K2RbSc3Te6 (Cm)

This crystal was modelled from RbScTe2 (R3m) by replacing 66.7% of the Rb by K in an ordered pattern.

How was it computed?
Structure relaxed by r2SCAN in our DFT code. Also run on that structure: the hybrid HSE06 (our DFT code). Relaxed separately: PBEsol (our DFT code).

Computing times, on virtual CPUs of a shared AMD EPYC server
Method | k-points | One run
r2SCAN (our DFT code) | 4×4×3 | 2.2 min on 1 CPU
PBEsol (our DFT code) | 4×4×3 | 78 s on 1 CPU
mBJ (VASP) | 4×4×3 | not given
M06 (VASP) | 2×2×2 | not given
HSE06 (our DFT code) | 2×2×2 | 68 s on 1 CPU
One run is the wall time to compute the 12-atom cell from scratch, at fixed geometry with those k-points, plus any analysis of its bands, orbitals and charges, which differs between methods.

Spin-orbit coupling is left out of the properties listed below, though the crystal holds Te.

Where are the atoms?
The crystal is monoclinic (Cm). Its primitive cell in extended XYZ format, in Å:
12
Lattice="6.4489 -3.7233 -0.0004 6.4488 3.7231 -0.0002 -2.15 1.2413 8.3388" pbc="T T T"
Sc 6.452 1.239 4.139
Sc 10.745 1.239 4.128
Sc 2.149 1.245 4.129
K 4.3 -2.48 8.336
K 2.148 1.24 8.337
Rb 8.6 -0.001 0.004
Te 4.322 2.469 2.516
Te 2.144 -1.222 2.516
Te 6.43 -1.246 2.516
Te 0 0.018 5.763
Te 4.284 -0.009 5.762
Te 8.614 -0.009 5.76

What does the calculation predict?
Property | r2SCAN | HSE06 | PBEsol
Band gap (eV) | 1.21 | 1.68 | 0.75
Formation energy (eV/atom) | −1.479 | n/a | −1.239
Volume per atom (Å³) | 33.37 | n/a | 31.97
Mean static permittivity | 14.1 | n/a | n/a
Bulk modulus (GPa) | n/a | n/a | 33

In r2SCAN the gap is indirect; the valence edge is mainly Te p; the conduction edge is mainly Sc d. M06 typically makes a semiconductor's gap 0.5 eV too wide. The hybrid M06 in the program VASP disagrees on the band gap, giving 2.32 eV.

What is known of its stability?
At 0 K, r2SCAN finds no imaginary vibration at the zone centre.